Relaxed structures: Hg2ZnSeTe2

In Hg2ZnSeTe2, every Hg atom was replaced by Mg, Cd or Pb. Each began in the structure of Hg2ZnSeTe2, and the atoms and the lattice relaxed within its symmetry.

Hg2ZnSeTe2 (I-4m2), relaxed in r2SCAN (our DFT code):
{"group": "I-4m2", "cell": {"a": 4.448, "c": 18.88}, "sites": [["Hg", "4e", 0, 0, 0.1693], ["Se", "2d", 0, 0.5, 0.75], ["Te", "4f", 0, 0.5, 0.0774], ["Zn", "2b", 0, 0, 0.5]]}

Hg2ZnSeTe2 (I-4m2), relaxed in PBEsol (our DFT code):
{"group": "I-4m2", "cell": {"a": 4.413, "c": 18.701}, "sites": [["Hg", "4e", 0, 0, 0.1694], ["Se", "2d", 0, 0.5, 0.75], ["Te", "4f", 0, 0.5, 0.0776], ["Zn", "2b", 0, 0, 0.5]]}

Hg2ZnSeTe2 (I-4m2), relaxed in PBEsol+D3 (GPAW):
{"group": "I-4m2", "cell": {"a": 4.37, "c": 18.495}, "sites": [["Hg", "4e", 0, 0, 0.1694], ["Se", "2d", 0, 0.5, 0.75], ["Te", "4f", 0, 0.5, 0.0775], ["Zn", "2b", 0, 0, 0.5]]}

Hg2ZnSeTe2 (I-4m2), relaxed in LAK (VASP):
{"group": "I-4m2", "cell": {"a": 4.541, "c": 19.273}, "sites": [["Hg", "4e", 0, 0, 0.1685], ["Se", "2d", 0, 0.5, 0.75], ["Te", "4f", 0, 0.5, 0.0772], ["Zn", "2b", 0, 0, 0.5]]}

Hg2ZnSeTe2 (I-4m2), relaxed in HSE06 (our DFT code):
{"group": "I-4m2", "cell": {"a": 4.448, "c": 18.913}, "sites": [["Hg", "4e", 0, 0, 0.1694], ["Se", "2d", 0, 0.5, 0.75], ["Te", "4f", 0, 0.5, 0.0784], ["Zn", "2b", 0, 0, 0.5]]}

Hg2ZnSeTe2 (I-4m2), relaxed in HISS (our DFT code):
{"group": "I-4m2", "cell": {"a": 4.417, "c": 18.794}, "sites": [["Hg", "4e", 0, 0, 0.1696], ["Se", "2d", 0, 0.5, 0.75], ["Te", "4f", 0, 0.5, 0.0785], ["Zn", "2b", 0, 0, 0.5]]}

Hg2ZnSeTe2 (I-4m2), relaxed in LDA (CP2K):
{"group": "I-4m2", "cell": {"a": 4.382, "c": 18.587}, "sites": [["Hg", "4e", 0, 0, 0.1698], ["Se", "2d", 0, 0.5, 0.75], ["Te", "4f", 0, 0.5, 0.0775], ["Zn", "2b", 0, 0, 0.5]]}

Mg2ZnSeTe2 (I-4m2), relaxed in PBEsol (our DFT code):
{"group": "I-4m2", "cell": {"a": 4.352, "c": 18.416}, "sites": [["Mg", "4e", 0, 0, 0.1731], ["Se", "2d", 0, 0.5, 0.75], ["Te", "4f", 0, 0.5, 0.0808], ["Zn", "2b", 0, 0, 0.5]]}

Mg2ZnSeTe2 (I-4m2), relaxed in LAK (VASP):
{"group": "I-4m2", "cell": {"a": 4.422, "c": 18.638}, "sites": [["Mg", "4e", 0, 0, 0.1742], ["Se", "2d", 0, 0.5, 0.75], ["Te", "4f", 0, 0.5, 0.083], ["Zn", "2b", 0, 0, 0.5]]}

Mg2ZnSeTe2 (I-4m2), relaxed in HSE06 (our DFT code):
{"group": "I-4m2", "cell": {"a": 4.378, "c": 18.548}, "sites": [["Mg", "4e", 0, 0, 0.1735], ["Se", "2d", 0, 0.5, 0.75], ["Te", "4f", 0, 0.5, 0.082], ["Zn", "2b", 0, 0, 0.5]]}

Mg2ZnSeTe2 (I-4m2), relaxed in HISS (our DFT code):
{"group": "I-4m2", "cell": {"a": 4.36, "c": 18.504}, "sites": [["Mg", "4e", 0, 0, 0.1733], ["Se", "2d", 0, 0.5, 0.75], ["Te", "4f", 0, 0.5, 0.0816], ["Zn", "2b", 0, 0, 0.5]]}

Mg2ZnSeTe2 (I-4m2), relaxed in LDA (CP2K):
{"group": "I-4m2", "cell": {"a": 4.328, "c": 18.376}, "sites": [["Mg", "4e", 0, 0, 0.1722], ["Se", "2d", 0, 0.5, 0.75], ["Te", "4f", 0, 0.5, 0.0801], ["Zn", "2b", 0, 0, 0.5]]}

Cd2ZnSeTe2 (I-4m2), relaxed in PBEsol+D3 (GPAW):
{"group": "I-4m2", "cell": {"a": 4.347, "c": 18.396}, "sites": [["Cd", "4e", 0, 0, 0.1706], ["Se", "2d", 0, 0.5, 0.75], ["Te", "4f", 0, 0.5, 0.0788], ["Zn", "2b", 0, 0, 0.5]]}

Cd2ZnSeTe2 (I-4m2), relaxed in LAK (VASP):
{"group": "I-4m2", "cell": {"a": 4.513, "c": 19.233}, "sites": [["Cd", "4e", 0, 0, 0.1703], ["Se", "2d", 0, 0.5, 0.75], ["Te", "4f", 0, 0.5, 0.0782], ["Zn", "2b", 0, 0, 0.5]]}

Cd2ZnSeTe2 (I-4m2), relaxed in HISS (our DFT code):
{"group": "I-4m2", "cell": {"a": 4.41, "c": 18.813}, "sites": [["Cd", "4e", 0, 0, 0.1706], ["Se", "2d", 0, 0.5, 0.75], ["Te", "4f", 0, 0.5, 0.0788], ["Zn", "2b", 0, 0, 0.5]]}

Cd2ZnSeTe2 (I-4m2), relaxed in LDA (CP2K):
{"group": "I-4m2", "cell": {"a": 4.364, "c": 18.532}, "sites": [["Cd", "4e", 0, 0, 0.1705], ["Se", "2d", 0, 0.5, 0.75], ["Te", "4f", 0, 0.5, 0.0783], ["Zn", "2b", 0, 0, 0.5]]}

Pb2ZnSeTe2 (I-4m2), unstable to distortion according to a learned potential, relaxed in PBEsol (our DFT code):
{"group": "I-4m2", "cell": {"a": 4.538, "c": 21.475}, "sites": [["Pb", "4e", 0, 0, 0.1645], ["Se", "2d", 0, 0.5, 0.75], ["Te", "4f", 0, 0.5, 0.0652], ["Zn", "2b", 0, 0, 0.5]]}

Pb2ZnSeTe2 (I-4m2), unstable to distortion according to a learned potential, relaxed in LAK (VASP):
{"group": "I-4m2", "cell": {"a": 4.694, "c": 21.861}, "sites": [["Pb", "4e", 0, 0, 0.1649], ["Se", "2d", 0, 0.5, 0.75], ["Te", "4f", 0, 0.5, 0.0654], ["Zn", "2b", 0, 0, 0.5]]}

Pb2ZnSeTe2 (I-4m2), unstable to distortion according to a learned potential, relaxed in HSE06 (our DFT code):
{"group": "I-4m2", "cell": {"a": 4.621, "c": 21.527}, "sites": [["Pb", "4e", 0, 0, 0.1648], ["Se", "2d", 0, 0.5, 0.75], ["Te", "4f", 0, 0.5, 0.0659], ["Zn", "2b", 0, 0, 0.5]]}

Pb2ZnSeTe2 (I-4m2), unstable to distortion according to a learned potential, relaxed in HISS (our DFT code):
{"group": "I-4m2", "cell": {"a": 4.583, "c": 21.534}, "sites": [["Pb", "4e", 0, 0, 0.1647], ["Se", "2d", 0, 0.5, 0.75], ["Te", "4f", 0, 0.5, 0.0658], ["Zn", "2b", 0, 0, 0.5]]}

Pb2ZnSeTe2 (I-4m2), unstable to distortion according to a learned potential, relaxed in LDA (CP2K):
{"group": "I-4m2", "cell": {"a": 4.463, "c": 21.302}, "sites": [["Pb", "4e", 0, 0, 0.1651], ["Se", "2d", 0, 0.5, 0.75], ["Te", "4f", 0, 0.5, 0.0662], ["Zn", "2b", 0, 0, 0.5]]}

Cd2ZnSeTe2 (I-4m2), held on the lattice of Hg2ZnSeTe2, relaxed in r2SCAN (our DFT code):
{"group": "I-4m2", "cell": {"a": 4.448, "c": 18.88}, "sites": [["Cd", "4e", 0, 0, 0.1704], ["Se", "2d", 0, 0.5, 0.75], ["Te", "4f", 0, 0.5, 0.0784], ["Zn", "2b", 0, 0, 0.5]]}

Cd2ZnSeTe2 (I-4m2), held on the lattice of Hg2ZnSeTe2, relaxed in PBEsol (our DFT code):
{"group": "I-4m2", "cell": {"a": 4.413, "c": 18.7}, "sites": [["Cd", "4e", 0, 0, 0.1704], ["Se", "2d", 0, 0.5, 0.75], ["Te", "4f", 0, 0.5, 0.0785], ["Zn", "2b", 0, 0, 0.5]]}

Cd2ZnSeTe2 (I-4m2), held on the lattice of Hg2ZnSeTe2, relaxed in LAK (VASP):
{"group": "I-4m2", "cell": {"a": 4.541, "c": 19.273}, "sites": [["Cd", "4e", 0, 0, 0.1704], ["Se", "2d", 0, 0.5, 0.75], ["Te", "4f", 0, 0.5, 0.0783], ["Zn", "2b", 0, 0, 0.5]]}

Cd2ZnSeTe2 (I-4m2), held on the lattice of Hg2ZnSeTe2, relaxed in HSE06 (our DFT code):
{"group": "I-4m2", "cell": {"a": 4.449, "c": 18.908}, "sites": [["Cd", "4e", 0, 0, 0.1705], ["Se", "2d", 0, 0.5, 0.75], ["Te", "4f", 0, 0.5, 0.0789], ["Zn", "2b", 0, 0, 0.5]]}

Cd2ZnSeTe2 (I-4m2), held on the lattice of Hg2ZnSeTe2, relaxed in HISS (our DFT code):
{"group": "I-4m2", "cell": {"a": 4.418, "c": 18.789}, "sites": [["Cd", "4e", 0, 0, 0.1706], ["Se", "2d", 0, 0.5, 0.75], ["Te", "4f", 0, 0.5, 0.0788], ["Zn", "2b", 0, 0, 0.5]]}

Cd2ZnSeTe2 (I-4m2), held on the lattice of Hg2ZnSeTe2, relaxed in LDA (CP2K):
{"group": "I-4m2", "cell": {"a": 4.382, "c": 18.587}, "sites": [["Cd", "4e", 0, 0, 0.1705], ["Se", "2d", 0, 0.5, 0.75], ["Te", "4f", 0, 0.5, 0.0783], ["Zn", "2b", 0, 0, 0.5]]}
